Relaxed structures: GaP

In GaP, one Ga atom in 27 was replaced by Cr or Pd. All runs used one cell of 54 atoms, in which the atoms and the lattice relaxed.

Cr substituting for Ga in GaP (F-43m), 1 in 27, spin-polarized, relaxed in r2SCAN:
{"group": "F-43m", "cell": {"a": 16.356}, "sites": [["Cr", "4a", 0, 0, 0], ["Ga", "16e", 0.1666, 0.1666, 0.6666], ["Ga", "16e", 0.1667, 0.1667, 0.3333], ["Ga", "24f", 0, 0, 0.3333], ["Ga", "48h", 0, 0.1666, 0.1666], ["P", "4c", 0.25, 0.25, 0.25], ["P", "16e", 0.083, 0.083, 0.917], ["P", "16e", 0.0833, 0.0833, 0.5833], ["P", "24g", 0.0834, 0.25, 0.75], ["P", "48h", 0.0833, 0.0833, 0.25]]}

Cr substituting for Ga in GaP (F-43m), 1 in 27, spin-polarized, relaxed in PBEsol:
{"group": "F-43m", "cell": {"a": 16.307}, "sites": [["Cr", "4a", 0, 0, 0], ["Ga", "16e", 0.1667, 0.1667, 0.3333], ["Ga", "16e", 0.1667, 0.1667, 0.6667], ["Ga", "24f", 0, 0, 0.3333], ["Ga", "48h", 0, 0.1664, 0.8336], ["P", "4c", 0.25, 0.25, 0.25], ["P", "16e", 0.0818, 0.0818, 0.9183], ["P", "16e", 0.0833, 0.0833, 0.5833], ["P", "24g", 0.0834, 0.25, 0.75], ["P", "48h", 0.0833, 0.0833, 0.2499]]}

Pd substituting for Ga in GaP (F-43m), 1 in 27, spin-polarized, relaxed in r2SCAN:
{"group": "F-43m", "cell": {"a": 16.346}, "sites": [["Ga", "16e", 0.1667, 0.1667, 0.3333], ["Ga", "16e", 0.1667, 0.1667, 0.6667], ["Ga", "24f", 0, 0, 0.3332], ["Ga", "48h", 0.0002, 0.1662, 0.8338], ["P", "4c", 0.25, 0.25, 0.25], ["P", "16e", 0.0827, 0.0827, 0.9173], ["P", "16e", 0.0833, 0.0833, 0.5833], ["P", "24g", 0.0835, 0.25, 0.75], ["P", "48h", 0.0833, 0.0833, 0.2498], ["Pd", "4a", 0, 0, 0]]}

Pd substituting for Ga in GaP (F-43m), 1 in 27, spin-polarized, relaxed in PBEsol (doubtful):
{"group": "F-43m", "cell": {"a": 16.303}, "sites": [["Ga", "16e", 0.1666, 0.1666, 0.3334], ["Ga", "16e", 0.1667, 0.1667, 0.6667], ["Ga", "24f", 0, 0, 0.3332], ["Ga", "48h", 0.0003, 0.166, 0.834], ["P", "4c", 0.25, 0.25, 0.25], ["P", "16e", 0.0821, 0.0821, 0.9179], ["P", "16e", 0.0833, 0.0833, 0.5833], ["P", "24g", 0.0834, 0.25, 0.75], ["P", "48h", 0.0832, 0.0832, 0.2497], ["Pd", "4a", 0, 0, 0]]}
